Relaxed structures: Ba2Zn2GeSn

In Ba2Zn2GeSn, a fraction x of the Sn atoms was replaced by Si. Every composition used one cell of 18 atoms with 3 of these sites, and the atoms and the lattice relaxed.

Ba2Zn2GeSn (P-6m2), relaxed in r2SCAN (VASP):
{"group": "P-6m2", "cell": {"a": 4.565, "c": 9.882}, "sites": [["Ba", "2g", 0, 0, 0.2409], ["Ge", "1e", "2/3", "1/3", 0], ["Sn", "1d", "1/3", "2/3", 0.5], ["Zn", "1c", "1/3", "2/3", 0], ["Zn", "1f", "2/3", "1/3", 0.5]]}

Ba6Zn6Ge3Sn2Si (P-62m), relaxed in PBEsol (GPAW):
{"group": "P-62m", "cell": {"a": 7.716, "c": 9.756}, "sites": [["Ba", "6i", 0, 0.3306, 0.2431], ["Ge", "3f", 0, 0.6664, 0], ["Si", "1b", 0, 0, 0.5], ["Sn", "2d", "1/3", "2/3", 0.5], ["Zn", "1a", 0, 0, 0], ["Zn", "2c", "1/3", "2/3", 0], ["Zn", "3g", 0, 0.686, 0.5]]}

Ba6Zn6Ge3SnSi2 (P-62m), relaxed in PBEsol (GPAW):
{"group": "P-62m", "cell": {"a": 7.619, "c": 9.732}, "sites": [["Ba", "6i", 0, 0.3362, 0.2471], ["Ge", "3f", 0, 0.6669, 0], ["Si", "2d", "1/3", "2/3", 0.5], ["Sn", "1b", 0, 0, 0.5], ["Zn", "1a", 0, 0, 0], ["Zn", "2c", "1/3", "2/3", 0], ["Zn", "3g", 0, 0.6475, 0.5]]}

Ba2Zn2GeSi (P-6m2), relaxed in PBEsol (GPAW):
{"group": "P-6m2", "cell": {"a": 4.346, "c": 9.695}, "sites": [["Ba", "2g", 0, 0, 0.2524], ["Ge", "1e", "2/3", "1/3", 0], ["Si", "1d", "1/3", "2/3", 0.5], ["Zn", "1c", "1/3", "2/3", 0], ["Zn", "1f", "2/3", "1/3", 0.5]]}
